Computed properties of Co2P2S3Se3 (R3)

Co2P2S3Se3 was built from Mn2P2S3Se3 (R3; itself made from MnPSe3 by substitution) by replacing Mn by Co.

The geometry is from r2SCAN+rVV10 (VASP, 500 eV cutoff) under symmetry constraints.

Computing times, on virtual CPUs of a shared Intel Xeon server
Method | k-points | One run
r2SCAN+rVV10 (VASP) | 6×6×6 | 4.8 min on 16 CPUs
SCAN (VASP) | 6×6×6 | 8.4 min on 4 CPUs
One run is the wall time to compute the 10-atom cell from scratch, at fixed geometry with those k-points, plus any analysis of its bands, orbitals and charges, which differs between methods.

The properties listed below are for a state with no moment on Co. The formation energy's elemental references include orthorhombic P and the S8 molecule. The density of states is a broadened average over interpolated bands, and can be 20% or more from the value at the Fermi level itself.

The crystal is trigonal, R3 (No. 146, hexagonal axes), with a = 5.973 Å, c = 18.435 Å. Its sites are P 3a (0, 0, 0.4197), 3a (0, 0, 0.5417); S 9b (0.0052, 0.3360, 0.2441); Co 3a (0, 0, 0.1756), 3a (0, 0, 0.8427); Se 9b (0.3338, 0.2599, 0.0960).

Property | r2SCAN+rVV10
Formation energy (eV/atom) | −0.296
Volume per atom (Å³) | 18.98
Density of states at E_F (states/eV per atom) | 0.17

It has no band gap in r2SCAN+rVV10, and the states at the Fermi level are mainly Co d and Se p.